Relaxed structures: ZrTi2SnS8

A uniaxial stress strained ZrTi2SnS8 along [100]. Positive strain is tensile. Indices refer to the conventional cell of the ordered crystal (C2/m). The atoms and the rest of the lattice relaxed, so that the only stress is the imposed one.

ZrTi2SnS8 (C2/m), -1.5% uniaxial strain along [100], relaxed in PBE+D3(BJ) (VASP):
{"group": "C2/m", "cell": {"a": 22.965, "b": 3.525, "c": 6.109, "beta": 103.93}, "sites": [["S", "4i", 0.0686, 0, 0.3994], ["S", "4i", 0.069, 0.5, 0.9048], ["S", "4i", 0.1888, 0.5, 0.3618], ["S", "4i", 0.1896, 0, 0.8612], ["Sn", "2d", 0, 0.5, 0.5], ["Ti", "4i", 0.2499, 0, 0.2497], ["Zr", "2a", 0, 0, 0]]}

ZrTi2SnS8 (C2/m), +1.5% uniaxial strain along [100], relaxed in PBE+D3(BJ) (VASP):
{"group": "C2/m", "cell": {"a": 23.664, "b": 3.516, "c": 6.099, "beta": 104.69}, "sites": [["S", "4i", 0.0671, 0, 0.4034], ["S", "4i", 0.0675, 0.5, 0.9083], ["S", "4i", 0.1901, 0.5, 0.3583], ["S", "4i", 0.1907, 0, 0.8582], ["Sn", "2d", 0, 0.5, 0.5], ["Ti", "4i", 0.2499, 0.5, 0.75], ["Zr", "2a", 0, 0, 0]]}

ZrTi2SnS8 (C2/m), +3% uniaxial strain along [100], relaxed in PBE+D3(BJ) (VASP):
{"group": "C2/m", "cell": {"a": 23.934, "b": 3.513, "c": 6.095, "beta": 104.37}, "sites": [["S", "4i", 0.0664, 0, 0.7272], ["S", "4i", 0.0668, 0.5, 0.2235], ["S", "4i", 0.1908, 0.5, 0.0251], ["S", "4i", 0.1912, 0, 0.526], ["Sn", "2d", 0, 0.5, 0.5], ["Ti", "4i", 0.2499, 0.5, 0.7497], ["Zr", "2a", 0, 0, 0]]}

ZrTi2SnS8 (C2/m), +3% uniaxial strain along [100], other dimensions held, relaxed in PBE+D3(BJ) (VASP):
{"group": "C2/m", "cell": {"a": 24.014, "b": 3.52, "c": 6.115, "beta": 104.71}, "sites": [["S", "4i", 0.0661, 0, 0.4035], ["S", "4i", 0.0665, 0.5, 0.908], ["S", "4i", 0.191, 0.5, 0.3584], ["S", "4i", 0.1915, 0, 0.8583], ["Sn", "2d", 0, 0.5, 0.5], ["Ti", "4i", 0.2499, 0.5, 0.7501], ["Zr", "2a", 0, 0, 0]]}
